Relaxed structures: C5H3ClN2O2

In C5H3ClN2O2 at 4 GPa, every Cl atom was replaced by Br or I. Each began in the structure of C5H3ClN2O2, and the atoms and the lattice relaxed at 4 GPa within its symmetry.

C5H3ClN2O2 (P1), at 4 GPa, relaxed in HSE06+D3 (VASP):
13
Lattice="3.473 -0.0416 0.0507 1.2491 5.4266 0.0692 0.1298 0.6959 6.7284" pbc="T T T"
H 3.841 3.159 0.907
N 2.07 0.314 1.098
O 1.58 1.431 1.165
O 4.055 5.265 2.021
Cl 2.436 2.987 3.361
H 1.859 5.761 3.661
C 2.333 5.382 4.551
C 2.718 4.051 4.655
C 1.295 0.765 5.572
H 0.975 1.799 5.577
N 3.28 3.515 5.727
C 3.154 5.63 6.748
C 3.504 4.295 6.77

C5H3ClN2O2 (P1), at 4 GPa, relaxed in rVV10 (VASP):
13
Lattice="3.4121 -0.0575 0.0796 1.202 5.4228 0.0979 0.1807 0.718 6.7235" pbc="T T T"
H 3.733 3.119 0.97
N 2.044 0.307 1.128
O 1.546 1.448 1.203
O 3.993 5.24 2.099
Cl 2.393 2.976 3.358
H 0.657 0.371 3.567
C 2.32 5.402 4.565
C 2.685 4.053 4.673
C 1.33 0.791 5.57
H 1.018 1.834 5.574
N 3.232 3.5 5.761
C 3.461 4.286 6.817
C 3.128 5.638 6.79

C5H3ClN2O2 (P1), at 4 GPa, relaxed in r2SCAN+D3(BJ) (VASP):
13
Lattice="3.3918 -0.053 0.083 1.2024 5.4202 0.0878 0.1877 0.7041 6.6946" pbc="T T T"
H 3.719 3.133 0.962
N 2.026 0.306 1.12
O 1.535 1.437 1.186
O 3.963 5.242 2.076
Cl 2.386 2.977 3.355
H 1.869 5.774 3.641
C 2.322 5.387 4.541
C 2.682 4.046 4.654
C 1.331 0.776 5.548
H 1.028 1.816 5.551
N 3.225 3.497 5.737
C 3.455 4.28 6.783
C 3.122 5.624 6.753

C5H3ClN2O2 (P1), at 4 GPa, relaxed in r2SCAN+D3(BJ)-ATM+SOC (our DFT code):
13
Lattice="3.4129 -0.0508 0.0767 1.2135 5.4374 0.0849 0.1765 0.7054 6.709" pbc="T T T"
H 3.743 3.153 0.953
N 2.036 0.31 1.116
O 1.545 1.43 1.178
O 3.98 5.27 2.061
Cl 2.398 2.988 3.363
H 1.878 5.784 3.651
C 2.332 5.401 4.55
C 2.694 4.062 4.667
C 1.329 0.774 5.558
H 1.026 1.813 5.558
N 3.238 3.516 5.746
C 3.467 4.301 6.79
C 3.132 5.642 6.759

C5H3ClN2O2 (P1), at 4 GPa, relaxed in LDA (SIESTA):
13
Lattice="3.2868 -0.0891 0.0962 1.1067 5.3148 0.1191 0.2031 0.7242 6.6434" pbc="T T T"
H 3.663 3.023 1.03
N 1.977 0.297 1.14
O 1.499 1.446 1.205
O 3.813 5.11 2.137
Cl 2.321 2.87 3.31
H 1.683 5.672 3.589
C 2.185 5.293 4.515
C 2.598 3.945 4.623
C 1.252 0.8 5.514
H 0.867 1.866 5.539
N 3.166 3.395 5.712
C 2.993 5.539 6.748
C 3.372 4.187 6.771

C5H3BrN2O2 (P1), at 4 GPa, relaxed in HSE06+D3 (VASP):
13
Lattice="3.5433 0.0019 0.0588 1.3435 5.5371 0.1047 0.1616 0.7507 6.7351" pbc="T T T"
H 4.047 3.319 0.931
N 2.116 0.353 1.079
O 1.615 1.467 1.134
O 4.213 5.438 2.036
Br 2.515 3.018 3.331
H 1.935 5.884 3.736
C 2.438 5.525 4.62
C 2.852 4.204 4.729
C 1.317 0.815 5.592
H 0.98 1.846 5.597
N 3.455 3.689 5.787
C 3.698 4.487 6.813
C 3.314 5.814 6.79

C5H3BrN2O2 (P1), at 4 GPa, relaxed in rVV10 (VASP):
13
Lattice="3.4931 -0.0311 0.0733 1.2719 5.5064 0.1421 0.1792 0.7849 6.7499" pbc="T T T"
H 3.953 3.257 0.987
N 2.088 0.34 1.102
O 1.575 1.478 1.161
O 4.122 5.385 2.12
Br 2.466 2.983 3.329
H 1.88 5.887 3.76
C 2.374 5.518 4.654
C 2.789 4.186 4.763
C 1.313 0.842 5.603
H 0.972 1.878 5.61
N 3.386 3.659 5.836
C 3.623 4.462 6.877
C 3.236 5.802 6.853

C5H3BrN2O2 (P1), at 4 GPa, relaxed in r2SCAN+D3(BJ) (VASP):
13
Lattice="3.4715 -0.0168 0.0819 1.2873 5.5163 0.1287 0.1988 0.767 6.7057" pbc="T T T"
H 3.947 3.288 0.982
N 2.066 0.345 1.097
O 1.558 1.471 1.148
O 4.104 5.406 2.096
Br 2.475 2.995 3.325
H 1.917 5.878 3.72
C 2.403 5.515 4.613
C 2.809 4.189 4.732
C 1.325 0.827 5.567
H 0.992 1.859 5.571
N 3.401 3.666 5.8
C 3.639 4.469 6.83
C 3.254 5.8 6.8

C5H3BrN2O2 (P1), at 4 GPa, relaxed in r2SCAN+D3(BJ)-ATM+SOC (our DFT code):
13
Lattice="3.4923 -0.0143 0.0765 1.299 5.5309 0.1235 0.1899 0.7648 6.7195" pbc="T T T"
H 3.97 3.305 0.971
N 2.076 0.349 1.094
O 1.569 1.463 1.143
O 4.123 5.429 2.079
Br 2.488 3.006 3.332
H 1.928 5.885 3.728
C 2.414 5.524 4.621
C 2.822 4.2 4.741
C 1.326 0.822 5.578
H 0.995 1.854 5.58
N 3.415 3.68 5.806
C 3.653 4.483 6.834
C 3.267 5.813 6.804

C5H3BrN2O2 (P1), at 4 GPa, relaxed in LDA (SIESTA):
13
Lattice="3.3679 -0.0376 0.1069 1.2157 5.418 0.1623 0.2385 0.7844 6.6246" pbc="T T T"
N 2.026 0.338 1.124
H 3.91 3.191 1.052
O 1.532 1.483 1.179
O 3.988 5.278 2.163
Br 2.423 2.909 3.27
H 1.768 5.794 3.654
C 2.302 5.435 4.572
C 2.748 4.098 4.682
C 1.273 0.858 5.513
H 0.879 1.923 5.541
N 3.366 3.573 5.756
C 3.595 4.384 6.795
C 3.174 5.726 6.774

C5H3IN2O2 (P1), at 4 GPa, relaxed in HSE06+D3 (VASP):
13
Lattice="3.7524 0.1262 0.117 1.6224 5.7762 0.1801 0.3251 0.8527 6.5724" pbc="T T T"
H 4.633 3.702 0.95
N 2.256 0.448 1.054
O 1.74 1.558 1.097
O 4.674 5.813 2.07
I 2.825 3.155 3.275
H 2.207 6.135 3.806
C 3.286 4.522 4.746
C 2.803 5.821 4.65
C 1.452 0.914 5.503
H 1.074 1.932 5.519
N 4.019 4.069 5.755
C 4.322 4.91 6.729
C 3.853 6.213 6.722

C5H3IN2O2 (P1), at 4 GPa, relaxed in rVV10 (VASP):
13
Lattice="3.6983 0.1278 0.1459 1.6013 5.8011 0.212 0.3715 0.8796 6.5417" pbc="T T T"
H 4.609 3.724 1
N 2.226 0.454 1.079
O 1.716 1.599 1.115
O 4.625 5.83 2.159
I 2.813 3.157 3.261
H 2.199 6.181 3.798
C 2.794 5.866 4.651
C 3.281 4.556 4.752
C 1.458 0.942 5.481
H 1.073 1.966 5.499
N 4.019 4.098 5.772
C 3.845 6.265 6.745
C 4.324 4.951 6.753

C5H3IN2O2 (P1), at 4 GPa, relaxed in r2SCAN+D3(BJ) (VASP):
13
Lattice="3.6962 0.1182 0.1389 1.5861 5.7677 0.2133 0.3575 0.8797 6.5207" pbc="T T T"
H 4.602 3.709 0.994
N 2.208 0.448 1.069
O 1.677 1.568 1.112
O 4.596 5.807 2.134
I 2.813 3.144 3.266
H 2.186 6.135 3.782
C 2.777 5.828 4.634
C 3.27 4.528 4.738
C 1.443 0.932 5.461
H 1.055 1.947 5.48
N 4.007 4.078 5.753
C 4.305 4.929 6.727
C 3.813 6.228 6.72

C5H3IN2O2 (P1), at 4 GPa, relaxed in r2SCAN+D3(BJ)-ATM+SOC (our DFT code):
13
Lattice="3.7208 0.1277 0.136 1.6105 5.7925 0.2093 0.3565 0.8802 6.5255" pbc="T T T"
H 4.637 3.739 0.986
N 2.222 0.456 1.066
O 1.693 1.565 1.106
O 4.634 5.846 2.115
I 2.835 3.162 3.271
H 2.211 6.155 3.79
C 2.806 5.85 4.638
C 3.301 4.554 4.745
C 1.452 0.932 5.466
H 1.064 1.946 5.482
N 4.041 4.108 5.754
C 4.34 4.959 6.724
C 3.848 6.257 6.717

C5H3IN2O2 (P1), at 4 GPa, relaxed in LDA (SIESTA):
13
Lattice="3.5645 0.1096 0.1714 1.5197 5.6738 0.2436 0.4035 0.8864 6.4314" pbc="T T T"
H 0.963 3.506 0.897
N 2.152 0.439 1.103
O 1.65 1.588 1.143
O 4.45 5.669 2.22
I 2.741 3.063 3.2
H 2.057 6.063 3.702
C 2.682 5.754 4.583
C 3.185 4.438 4.689
C 1.408 0.969 5.394
H 1.004 2.033 5.432
N 3.932 3.975 5.712
C 4.23 4.835 6.693
C 3.727 6.152 6.688
